Orthorhombic Li2MgAg from first principles

This crystal was modelled from LiHg (Pm-3m) by replacing Hg by Mg, then making a 2 + 2 superlattice of Mg and Ag (110) planes.

PBE: plane-wave DFT, gave the structure
SevenNet-0: machine-learned potential, relaxed for itself

Computing times, on virtual CPUs of a shared Intel Xeon (Granite Rapids) server
Method | k-points | One run
PBE | 11×8×4 | 73 s on 1 CPU
SevenNet-0 | n/a | under 1 s on 1 CPU
One run is the wall time to compute the 8-atom cell from scratch, at fixed geometry with those k-points, plus any analysis of its bands, orbitals and charges, which differs between methods.

The cell's proportions changed by 33% as it relaxed. The density of states is a broadened average over interpolated bands, and can be 20% or more from the value at the Fermi level itself. PBE: This metal's shear constants change too much with the k-mesh or smearing to give.

The crystal is orthorhombic (Pmma). Its primitive cell in POSCAR format:
Li2MgAg
1.0
3.9487 0 0
0 4.3479 0
0 0 8.3913
Li Ag Mg
4 2 2
Direct
0.5 0.5 0.021
0.5 0.5 0.4863
0.5 0 0.229
0.5 0 0.7637
0 0 0.0007
0 0.5 0.2493
0 0 0.4838
0 0.5 0.7662

Property | PBE | SevenNet-0
Formation energy (eV/atom) | −0.155 | −0.146
Volume per atom (Å³) | 18.01 | 18.05
Bulk modulus (GPa) | 32 | 32
Density of states within 0.4 eV of E_F (states/eV per atom) | 0.36 | n/a

It has no band gap in PBE, and the states at the Fermi level are mainly Li s and Mg s.

A sample of this composition has been made, with a cell that fits Fm-3m (Weiss et al., 1968).

At 0 K, PBE finds no imaginary vibration at the zone centre.